Relaxed structures: Y2ZnAl

In Y2ZnAl, a fraction x of the Al atoms was replaced by Ga. Every composition used one cell of 12 atoms with 3 of these sites, and the atoms and the lattice relaxed.

Y2ZnAl (Immm), relaxed in r2SCAN (our DFT code):
{"group": "Immm", "cell": {"a": 5.074, "b": 5.077, "c": 7.188}, "sites": [["Al", "2c", 0, 0, 0.5], ["Y", "4j", 0, 0.5, 0.25], ["Zn", "2a", 0, 0, 0]]}

Y2ZnAl (Immm), relaxed in PBEsol (our DFT code):
{"group": "Immm", "cell": {"a": 5.017, "b": 5.022, "c": 7.11}, "sites": [["Al", "2c", 0, 0, 0.5], ["Y", "4j", 0, 0.5, 0.25], ["Zn", "2a", 0, 0, 0]]}

Y2ZnAl (Immm), relaxed in SG4 (VASP):
{"group": "Immm", "cell": {"a": 5.024, "b": 5.028, "c": 7.118}, "sites": [["Al", "2c", 0, 0, 0.5], ["Y", "4j", 0, 0.5, 0.25], ["Zn", "2a", 0, 0, 0]]}

Y2ZnAl (Immm), relaxed in HSE06 (our DFT code):
{"group": "Immm", "cell": {"a": 5.082, "b": 5.086, "c": 7.202}, "sites": [["Al", "2c", 0, 0, 0.5], ["Y", "4j", 0, 0.5, 0.25], ["Zn", "2a", 0, 0, 0]]}

Y6Zn3Al2Ga (Immm), relaxed in PBEsol (our DFT code):
{"group": "Immm", "cell": {"a": 4.998, "b": 7.094, "c": 15.026}, "sites": [["Al", "4i", 0, 0, 0.3331], ["Ga", "2a", 0, 0, 0], ["Y", "4h", 0, 0.2532, 0.5], ["Y", "8l", 0, 0.2481, 0.1651], ["Zn", "2d", 0, 0.5, 0], ["Zn", "4j", 0, 0.5, 0.3276]]}

Y6Zn3Al2Ga (Immm), relaxed in SG4 (VASP):
{"group": "Immm", "cell": {"a": 5.005, "b": 7.1, "c": 15.04}, "sites": [["Al", "4i", 0, 0, 0.3331], ["Ga", "2a", 0, 0, 0], ["Y", "4h", 0, 0.2531, 0.5], ["Y", "8l", 0, 0.2481, 0.1651], ["Zn", "2d", 0, 0.5, 0], ["Zn", "4j", 0, 0.5, 0.3281]]}

Y6Zn3Al2Ga (Immm), relaxed in HSE06 (our DFT code):
{"group": "Immm", "cell": {"a": 5.066, "b": 7.19, "c": 15.226}, "sites": [["Al", "4i", 0, 0, 0.3331], ["Ga", "2a", 0, 0, 0], ["Y", "4h", 0, 0.2521, 0.5], ["Y", "8l", 0, 0.2487, 0.1655], ["Zn", "2d", 0, 0.5, 0], ["Zn", "4j", 0, 0.5, 0.3283]]}

Y6Zn3AlGa2 (Immm), relaxed in PBEsol (our DFT code):
{"group": "Immm", "cell": {"a": 4.986, "b": 7.074, "c": 14.985}, "sites": [["Al", "2d", 0, 0.5, 0], ["Ga", "4j", 0, 0.5, 0.3333], ["Y", "4h", 0, 0.2537, 0.5], ["Y", "8l", 0, 0.2484, 0.1681], ["Zn", "2a", 0, 0, 0], ["Zn", "4i", 0, 0, 0.3384]]}

Y6Zn3AlGa2 (Immm), relaxed in SG4 (VASP):
{"group": "Immm", "cell": {"a": 4.991, "b": 7.08, "c": 14.999}, "sites": [["Al", "2d", 0, 0.5, 0], ["Ga", "4j", 0, 0.5, 0.3334], ["Y", "4h", 0, 0.2536, 0.5], ["Y", "8l", 0, 0.2485, 0.168], ["Zn", "2a", 0, 0, 0], ["Zn", "4i", 0, 0, 0.3381]]}

Y2ZnGa (Immm), relaxed in r2SCAN (our DFT code):
{"group": "Immm", "cell": {"a": 5.034, "b": 5.039, "c": 7.132}, "sites": [["Ga", "2c", 0, 0, 0.5], ["Y", "4j", 0, 0.5, 0.25], ["Zn", "2a", 0, 0, 0]]}

Y2ZnGa (Immm), relaxed in PBEsol (our DFT code):
{"group": "Immm", "cell": {"a": 4.978, "b": 4.983, "c": 7.05}, "sites": [["Ga", "2c", 0, 0, 0.5], ["Y", "4j", 0, 0.5, 0.25], ["Zn", "2a", 0, 0, 0]]}

Y2ZnGa (Immm), relaxed in SG4 (VASP):
{"group": "Immm", "cell": {"a": 4.983, "b": 4.987, "c": 7.056}, "sites": [["Ga", "2c", 0, 0, 0.5], ["Y", "4j", 0, 0.5, 0.25], ["Zn", "2a", 0, 0, 0]]}

Y2ZnGa (Immm), relaxed in HSE06 (our DFT code):
{"group": "Immm", "cell": {"a": 5.051, "b": 5.056, "c": 7.155}, "sites": [["Ga", "2c", 0, 0, 0.5], ["Y", "4j", 0, 0.5, 0.25], ["Zn", "2a", 0, 0, 0]]}
